Crystal record: PtCoSi2 (P21/m)

This crystal was modelled from PtPdSi2 (P21/m; itself made from PtSi by substitution) by replacing Pd by Co.

The geometry is from PBE (VASP, 450 eV cutoff) under symmetry constraints. Values from the machine-learned potential SevenNet-l3i5 follow a separate relaxation.

Computing times, on virtual CPUs of a shared server
Method | k-points | One run
PBE (VASP) | 7×11×6 | 3.2 min on 1 CPU
SevenNet-l3i5 | n/a | under 1 s on 1 CPU
One run is the wall time to compute the 8-atom cell from scratch, at fixed geometry with those k-points, plus any analysis of its bands, orbitals and charges, which differs between methods.

The density of states is a broadened average over interpolated bands, and can be 20% or more from the value at the Fermi level itself. The properties listed below are for a state with no moment on Co.

data_PtCoSi2
_symmetry_space_group_name_H-M 'P21/m'
_symmetry_Int_Tables_number 11
_cell_length_a 5.274
_cell_length_b 3.448
_cell_length_c 5.943
_cell_angle_alpha 90
_cell_angle_beta 90.69
_cell_angle_gamma 90
loop_
_atom_site_label
_atom_site_fract_x
_atom_site_fract_y
_atom_site_fract_z
Si1 0.3424 0.25 0.0804
Si2 0.7889 0.25 0.421
Co1 0.4954 0.25 0.6988
Pt1 0.0019 0.75 0.203

At 0 K, SevenNet-l3i5 finds no imaginary vibration in a supercell of 32 atoms.

Property | Method and value
Formation energy (eV/atom) | PBE gives −0.646, SevenNet-l3i5 gives −0.633
Volume per atom (Å³) | PBE gives 13.51, SevenNet-l3i5 gives 13.49
Bulk modulus (GPa) | SevenNet-l3i5 gives 177
Density of states at E_F (states/eV per atom) | PBE gives 0.20

It has no band gap in PBE.